Relaxed structures: Mg2CdZnO4

In Mg2CdZnO4, one Mg atom in 8 was replaced by Na or Cu. All runs used one cell of 32 atoms, in which the atoms and the lattice relaxed.

Na substituting for Mg in Mg2CdZnO4 (P4/mmm), 1 in 8, relaxed in PBE (VASP):
{"group": "Immm", "cell": {"a": 8.858, "b": 8.899, "c": 8.988}, "sites": [["Cd", "8n", 0.2483, 0.2514, 0.5], ["Mg", "2a", 0, 0, 0], ["Mg", "2c", 0, 0, 0.5], ["Mg", "2d", 0, 0.5, 0], ["Mg", "8l", 0, 0.2488, 0.2492], ["Na", "2b", 0, 0.5, 0.5], ["O", "4e", 0.2322, 0, 0], ["O", "4f", 0.2497, 0.5, 0], ["O", "4g", 0, 0.2496, 0], ["O", "4h", 0, 0.2318, 0.5], ["O", "4i", 0, 0, 0.2492], ["O", "4j", 0, 0.5, 0.2341], ["O", "8k", 0.25, 0.25, 0.25], ["Zn", "8m", 0.2483, 0.5, 0.2505]]}

Cu substituting for Mg in Mg2CdZnO4 (P4/mmm), 1 in 8, spin-polarized, relaxed in PBE (VASP):
{"group": "Immm", "cell": {"a": 8.814, "b": 8.948, "c": 8.978}, "sites": [["Cd", "8l", 0, 0.2511, 0.2486], ["Cu", "2d", 0, 0.5, 0], ["Mg", "2a", 0, 0, 0], ["Mg", "2b", 0, 0.5, 0.5], ["Mg", "2c", 0, 0, 0.5], ["Mg", "8m", 0.2473, 0.5, 0.2498], ["O", "4e", 0.25, 0, 0], ["O", "4f", 0.2388, 0.5, 0], ["O", "4g", 0, 0.2328, 0], ["O", "4h", 0, 0.2431, 0.5], ["O", "4i", 0, 0, 0.2576], ["O", "4j", 0, 0.5, 0.2665], ["O", "8k", 0.25, 0.25, 0.25], ["Zn", "8n", 0.2486, 0.2483, 0]]}
